Orthorhombic ZrTa3Sn2 from first principles

ZrTa3Sn2 was modelled from ZrTa3Ga2 (Fmm2) by replacing Ga by Sn.

r2SCAN: meta-GGA DFT (VASP), gave the structure
PBEsol: plane-wave DFT (GPAW), relaxed for itself
PET-OMAD-S: machine-learned potential, relaxed for itself

Computing times, on virtual CPUs of a shared Intel Xeon server
Method | k-points | One run
r2SCAN (VASP) | 9×9×9 | not given
r2SCAN (GPAW) | 9×9×9 | 6.3 min on 8 CPUs
PBEsol (GPAW) | 9×9×9 | 2.5 min on 8 CPUs
OFR2 (VASP) | 9×9×9 | not given
PET-OMAD-S | n/a | under 1 s on 1 CPU
One run is the wall time to compute the 6-atom cell from scratch, at fixed geometry with those k-points, plus any analysis of its bands, orbitals and charges, which differs between methods.

The density of states is a broadened average over interpolated bands, and can be 20% or more from the value at the Fermi level itself.

Method | Formation energy (eV/atom) | Volume per atom (Å³) | Bulk modulus (GPa) | Density of states at E_F (states/eV per atom)
r2SCAN | 0.086 | 20.34 | n/a | 0.64
PBEsol | 0.045 | 19.83 | n/a | 0.70
PET-OMAD-S | 0.036 | 19.84 | 149 | n/a

It has no band gap in r2SCAN, and the states at the Fermi level are mainly Ta d.

At 0 K, PET-OMAD-S finds no imaginary vibration in a supercell of 48 atoms. In r2SCAN it is unstable against its elements.

data_ZrTa3Sn2
_symmetry_space_group_name_H-M 'Fmm2'
_symmetry_Int_Tables_number 42
_cell_length_a 5.676
_cell_length_b 9.529
_cell_length_c 9.027
_cell_angle_alpha 90
_cell_angle_beta 90
_cell_angle_gamma 90
loop_
_atom_site_label
_atom_site_fract_x
_atom_site_fract_y
_atom_site_fract_z
Sn1 0.25 0.25 0.4007
Zr1 0 0 0.004
Ta1 0 0 0.3197
Ta2 0 0.3618 0.1515